Relaxed structures: YZn2Al2

In YZn2Al2, every Y atom was replaced by La or Gd. Each began in the structure of YZn2Al2, and the atoms and the lattice relaxed within its symmetry.

YZn2Al2 (I4/mmm), relaxed in PBEsol (our DFT code):
{"group": "I4/mmm", "cell": {"a": 4.054, "c": 10.852}, "sites": [["Al", "4d", 0, 0.5, 0.25], ["Y", "2a", 0, 0, 0], ["Zn", "4e", 0, 0, 0.3915]]}

YZn2Al2 (I4/mmm), relaxed in r2SCAN-L (VASP):
{"group": "I4/mmm", "cell": {"a": 4.058, "c": 10.94}, "sites": [["Al", "4d", 0, 0.5, 0.25], ["Y", "2a", 0, 0, 0], ["Zn", "4e", 0, 0, 0.3912]]}

LaZn2Al2 (I4/mmm), relaxed in r2SCAN-L (VASP):
{"group": "I4/mmm", "cell": {"a": 4.238, "c": 10.919}, "sites": [["Al", "4d", 0, 0.5, 0.25], ["La", "2a", 0, 0, 0], ["Zn", "4e", 0, 0, 0.3862]]}

LaZn2Al2 (I4/mmm), relaxed in HSE06 (our DFT code):
{"group": "I4/mmm", "cell": {"a": 4.27, "c": 10.997}, "sites": [["Al", "4d", 0, 0.5, 0.25], ["La", "2a", 0, 0, 0], ["Zn", "4e", 0, 0, 0.387]]}

LaZn2Al2 (I4/mmm), relaxed in LDA (CP2K):
{"group": "I4/mmm", "cell": {"a": 4.178, "c": 10.75}, "sites": [["Al", "4d", 0, 0.5, 0.25], ["La", "2a", 0, 0, 0], ["Zn", "4e", 0, 0, 0.3867]]}

GdZn2Al2 (I4/mmm), spin-polarized, relaxed in r2SCAN (our DFT code):
{"group": "I4/mmm", "cell": {"a": 4.102, "c": 10.915}, "sites": [["Al", "4d", 0, 0.5, 0.25], ["Gd", "2a", 0, 0, 0], ["Zn", "4e", 0, 0, 0.3906]]}

GdZn2Al2 (I4/mmm), spin-polarized, relaxed in HSE06 (our DFT code):
{"group": "I4/mmm", "cell": {"a": 4.132, "c": 10.986}, "sites": [["Al", "4d", 0, 0.5, 0.25], ["Gd", "2a", 0, 0, 0], ["Zn", "4e", 0, 0, 0.3906]]}
